Crystal record: BaCdPCl (R3m)

This crystal was built from BaSrPCl (R3m) by replacing Sr by Cd.

We optimised the atoms and lattice with plane-wave r2SCAN in VASP, keeping the symmetry. We then ran the hybrid HSE06 (VASP) on the result. For comparison we relaxed it with PBEsol (VASP) and the machine-learned potential PET-MAD-S 1.6.

Computing times, on virtual CPUs of a shared Intel Xeon server
Method | k-points | One run
r2SCAN (VASP) | 8×8×8 | not given
PBEsol (VASP) | 8×8×8 | not given
GLLB-SC (GPAW) | 8×8×8 | 3.2 min on 2 CPUs
TM (VASP) | 8×8×8 | not given
r2SCANh (VASP) | 5×5×5 | not given
HSE06 (VASP) | 5×5×5 | not given
PET-MAD-S 1.6 | n/a | under 1 s on 1 CPU
One run is the wall time to compute the 4-atom cell from scratch, at fixed geometry with those k-points, plus any analysis of its bands, orbitals and charges, which differs between methods.

The formation energy's elemental references include orthorhombic P.

Property | Method and value
Band gap (eV) | r2SCAN gives 1.63, HSE06 gives 1.98, PBEsol gives 1.29
Formation energy (eV/atom) | r2SCAN gives −1.363, PBEsol gives −1.169, PET-MAD-S 1.6 gives −1.398
Volume per atom (Å³) | r2SCAN gives 30.13, PBEsol gives 28.98, PET-MAD-S 1.6 gives 29.62
Mean static permittivity | PBEsol gives 12.1
Bulk modulus (GPa) | r2SCAN gives 22
Harmonic-mean electron mass (m_e) | r2SCAN gives 0.200, PBEsol gives 0.176
Harmonic-mean hole mass (m_e) | r2SCAN gives 0.37, PBEsol gives 0.33
Long-wavelength refractive index | PBEsol gives 2.68
Shear modulus (GPa) | r2SCAN gives 7
Highest TO phonon at Γ (cm⁻¹) | PBEsol gives 253, PET-MAD-S 1.6 gives 237

In r2SCAN the gap is nearly direct; the valence edge is mainly P p; the conduction edge is mainly Cd s and P s.

At 0 K, PBEsol finds almost no stiffness against one strain.

The crystal is trigonal (R3m). Its primitive cell in POSCAR format:
BaCdPCl
1.0
2.2157 3.8376 0
-2.2157 3.8376 0
0 -2.5584 7.0873
P Cl Cd Ba
1 1 1 1
Direct
0.2415 0.2415 0.7246
0.7496 0.7496 0.2487
0.547 0.547 0.6409
0.004 0.004 0.0121